Crystal record: MgY2Rh (P4/mmm)

This crystal was derived from MgY2Ag (P4/mmm) by replacing Ag by Rh.

Method
Structure relaxed by r2SCAN in our DFT code. Relaxed separately: the hybrid HSE06 (our DFT code).

Computing times, on virtual CPUs of a shared AMD EPYC server
Method | k-points | One run
r2SCAN (our DFT code) | 11×11×6 | 36 s on 1 CPU
LAK (VASP) | 11×11×6 | not given
OFR2 (VASP) | 11×11×6 | not given
HISS (our DFT code) | 9×9×5 | 36 s on 4 CPUs
HSE06 (our DFT code) | 9×9×5 | 36 s on 4 CPUs
One run is the wall time to compute the 4-atom cell from scratch, at fixed geometry with those k-points, plus any analysis of its bands, orbitals and charges, which differs between methods.

The plasma energy is the unscreened one, from the bands' slopes on the Fermi surface, which was sampled on a fine grid of its own, and not on the k-mesh. It is not the plasmon's energy, which is shifted by transitions between bands. Among metals that have been measured, Drude fits to optical data mostly come within 10% of such values for simple and noble metals. They are up to about 40% lower for transition metals and their compounds, and lower still for strongly correlated ones. The mean over directions is a root mean square. The resistivity is only the part that phonons cause in a perfect, ordered crystal, by the Boltzmann equation with harmonic phonons and no thermal expansion. In tests, half of 74 compounds measured 1.1 to 2 times r2SCAN's value, or 1.2 to 2.1 times PBEsol's, in part from their defects. A quarter measured more, carbides often several times as much, and a few about a third less than was computed. The mean over directions is the inverse of the mean conductivity, and is near a polycrystal's value. HSE06 tends to make a metal's bands too wide and its moments too large, so a GGA is often nearer to measurement.

Structure
data_MgY2Rh
_symmetry_space_group_name_H-M 'P4/mmm'
_symmetry_Int_Tables_number 123
_cell_length_a 3.506
_cell_length_b 3.506
_cell_length_c 7.809
_cell_angle_alpha 90
_cell_angle_beta 90
_cell_angle_gamma 90
loop_
_atom_site_label
_atom_site_fract_x
_atom_site_fract_y
_atom_site_fract_z
Mg1 0.5 0.5 0
Y1 0 0 0.2911
Rh1 0.5 0.5 0.5

Properties
Formation energy (eV/atom): r2SCAN gives −0.504, HSE06 gives −0.572
Volume per atom (Å³): r2SCAN gives 24.00, HSE06 gives 23.75
Resistivity from phonons at 300 K (mean over directions), in μΩ cm: r2SCAN gives 23.3
Drude plasma energy (mean over directions), in eV: r2SCAN gives 4.45

It has no band gap in r2SCAN, and the states at the Fermi level are mainly Y d and Rh d. It has none in HISS or HSE06 either. PBEsol in our DFT code disagrees on the resistivity from phonons at 300 K (mean over directions), giving 30.6 μΩ cm.

Stability
At 0 K, r2SCAN finds no imaginary vibration in a supercell of 128 atoms.